Relaxed structures: La2FeScO6

Hydrostatic pressure was applied to La2FeScO6. The atoms and the lattice relaxed at each pressure.

La2FeScO6 (P4/mmm), at 5 GPa, spin-polarized, relaxed in PBEsol (VASP):
{"group": "P4/mmm", "cell": {"a": 3.905, "c": 7.684}, "sites": [["Fe", "1a", 0, 0, 0], ["La", "2h", 0.5, 0.5, 0.241], ["O", "2e", 0, 0.5, 0.5], ["O", "2f", 0, 0.5, 0], ["O", "2g", 0, 0, 0.2381], ["Sc", "1b", 0, 0, 0.5]]}

La2FeScO6 (P4/mmm), at 10 GPa, spin-polarized, relaxed in PBEsol (VASP):
{"group": "P4/mmm", "cell": {"a": 3.875, "c": 7.627}, "sites": [["Fe", "1a", 0, 0, 0], ["La", "2h", 0.5, 0.5, 0.2414], ["O", "2e", 0, 0.5, 0.5], ["O", "2f", 0, 0.5, 0], ["O", "2g", 0, 0, 0.2383], ["Sc", "1b", 0, 0, 0.5]]}

La2FeScO6 (P4/mmm), at 20 GPa, spin-polarized, relaxed in PBEsol (VASP):
{"group": "P4/mmm", "cell": {"a": 3.818, "c": 7.533}, "sites": [["Fe", "1a", 0, 0, 0], ["La", "2h", 0.5, 0.5, 0.2423], ["O", "2e", 0, 0.5, 0.5], ["O", "2f", 0, 0.5, 0], ["O", "2g", 0, 0, 0.2387], ["Sc", "1b", 0, 0, 0.5]]}
